Relaxed structures: In2GaP2As

In In2GaP2As at 10 GPa, every In atom was replaced by Al or Sb. Each began in the structure of In2GaP2As, and the atoms and the lattice relaxed at 10 GPa within its symmetry.

Al2GaP2As (Immm), at 10 GPa, relaxed in r2SCAN (VASP):
{"group": "Immm", "cell": {"a": 3.525, "b": 4.989, "c": 10.691}, "sites": [["Al", "4i", 0, 0, 0.1755], ["As", "2b", 0, 0.5, 0.5], ["Ga", "2c", 0, 0, 0.5], ["P", "4j", 0, 0.5, 0.1683]]}

Al2GaP2As (Immm), at 10 GPa, relaxed in PBEsol (VASP):
{"group": "Immm", "cell": {"a": 3.482, "b": 4.974, "c": 10.758}, "sites": [["Al", "4i", 0, 0, 0.1765], ["As", "2b", 0, 0.5, 0.5], ["Ga", "2c", 0, 0, 0.5], ["P", "4j", 0, 0.5, 0.1666]]}

Sb2GaP2As (Immm), at 10 GPa, relaxed in r2SCAN (VASP):
{"group": "Immm", "cell": {"a": 3.764, "b": 5.325, "c": 11.357}, "sites": [["As", "2b", 0, 0.5, 0.5], ["Ga", "2c", 0, 0, 0.5], ["P", "4j", 0, 0.5, 0.1547], ["Sb", "4i", 0, 0, 0.1756]]}

Sb2GaP2As (Immm), at 10 GPa, relaxed in PBEsol (VASP):
{"group": "Immm", "cell": {"a": 3.74, "b": 5.291, "c": 11.294}, "sites": [["As", "2b", 0, 0.5, 0.5], ["Ga", "2c", 0, 0, 0.5], ["P", "4j", 0, 0.5, 0.1525], ["Sb", "4i", 0, 0, 0.1769]]}
